Relaxed structures: CoPtGeSi

Films of CoPtGeSi with (100) faces were cut to different thicknesses. Each has the bulk's composition, and bare surfaces. Indices refer to the conventional cell of the ordered crystal (P21). The in-plane lattice was held at the bulk's, and all atoms relaxed.

The (100) surface of CoPtGeSi (P21), 4.8 Å film, relaxed in PBE (VASP):
8
Lattice="4.5862 0 0 0 5.0222 0 0 0 16.2451" pbc="T T F"
Ge 3.936 2.354 6.541
Pt 2.929 4.991 6.797
Si 0.654 4.658 7.315
Co 1.654 2.525 7.407
Co 3.947 3.314 8.838
Si 2.947 1.18 8.93
Pt 0.636 0.848 9.448
Ge 1.642 3.484 9.704

The (100) surface of CoPtGeSi (P21), 9.6 Å film, relaxed in PBE (VASP):
16
Lattice="4.5862 0 0 0 5.0222 0 0 0 21.0494" pbc="T T F"
Ge 3.911 2.595 6.528
Pt 2.927 0.105 6.799
Si 0.652 4.961 7.364
Co 1.617 2.659 7.535
Si 3.004 1.334 8.849
Co 3.936 3.563 8.938
Pt 0.655 1.076 9.68
Ge 1.643 3.658 9.711
Ge 3.936 2.997 11.338
Pt 2.948 0.557 11.369
Co 1.643 3.092 12.111
Si 0.711 0.299 12.2
Co 3.91 3.996 13.514
Si 2.945 1.693 13.686
Pt 0.634 1.528 14.25
Ge 1.618 4.06 14.521

The (100) surface of CoPtGeSi (P21), 14.4 Å film, relaxed in PBE (VASP):
24
Lattice="4.5862 0 0 0 5.0222 0 0 0 25.8537" pbc="T T F"
Ge 3.891 2.652 6.496
Pt 2.905 0.173 6.766
Si 0.622 4.934 7.334
Co 1.605 2.769 7.522
Si 2.986 1.431 8.796
Co 3.956 3.576 8.985
Pt 0.637 1.118 9.543
Ge 1.652 3.719 9.79
Pt 2.911 0.709 11.264
Ge 3.975 3.245 11.409
Si 0.675 0.856 12.161
Co 1.702 3.024 12.367
Co 3.995 4.447 13.487
Si 2.969 1.593 13.693
Ge 1.682 4.226 14.444
Pt 0.618 1.739 14.59
Ge 3.945 3.752 16.064
Pt 2.93 1.331 16.311
Co 1.663 3.895 16.869
Si 0.693 1.018 17.057
Co 3.898 4.702 18.331
Si 2.915 2.537 18.519
Pt 0.611 2.276 19.088
Ge 1.598 4.819 19.358
